Hexagonal AgLiO from first principles

AgLiO was modelled from NaLiO (F-43m; itself made from Li2O by substitution) by relaxing it anew from a structure of space group P63/mmc, then replacing Na by Ag.

How was it computed?
We optimised the atoms and lattice with plane-wave PBE in VASP, keeping the symmetry. For comparison we relaxed it with the machine-learned potential MACE-MPA-0.

Computing times, on virtual CPUs of a shared server
Method | k-points | One run
PBE (VASP) | 12×12×5 | 52 s on 1 CPU
MACE-MPA-0 | n/a | under 1 s on 1 CPU
One run is the wall time to compute the 6-atom cell from scratch, at fixed geometry with those k-points, plus any analysis of its bands, orbitals and charges, which differs between methods.

A machine-learned potential finds that this structure, once disturbed, distorts and gains at least 140 meV per atom. The density of states is a broadened average over interpolated bands, and can be 20% or more from the value at the Fermi level itself. The orbitals' densities at the program's own Fermi level add up to more than the PBE density of states. Two such values in three are over 10% too low, and some by half.

Where are the atoms?
data_AgLiO
_symmetry_space_group_name_H-M 'P63/mmc'
_symmetry_Int_Tables_number 194
_cell_length_a 3.236
_cell_length_b 3.236
_cell_length_c 7.743
_cell_angle_alpha 90
_cell_angle_beta 90
_cell_angle_gamma 120
loop_
_atom_site_label
_atom_site_fract_x
_atom_site_fract_y
_atom_site_fract_z
Li1 0.6667 0.3333 0.25
O1 0.3333 0.6667 0.25
Ag1 0 0 0

What does the calculation predict?
Property | Method and value
Formation energy (eV/atom) | PBE gives −0.780, MACE-MPA-0 gives −0.845
Volume per atom (Å³) | PBE gives 11.70, MACE-MPA-0 gives 11.69
Density of states at E_F (states/eV per atom) | PBE gives 0.14
Highest phonon at Γ (cm⁻¹) | PBE gives 588, MACE-MPA-0 gives 611

It has no band gap in PBE, and the states at the Fermi level are mainly O p and Ag d.

What is known of its stability?
At 0 K, PBE finds it unstable, with imaginary vibration at the zone centre (down to 61i cm⁻¹).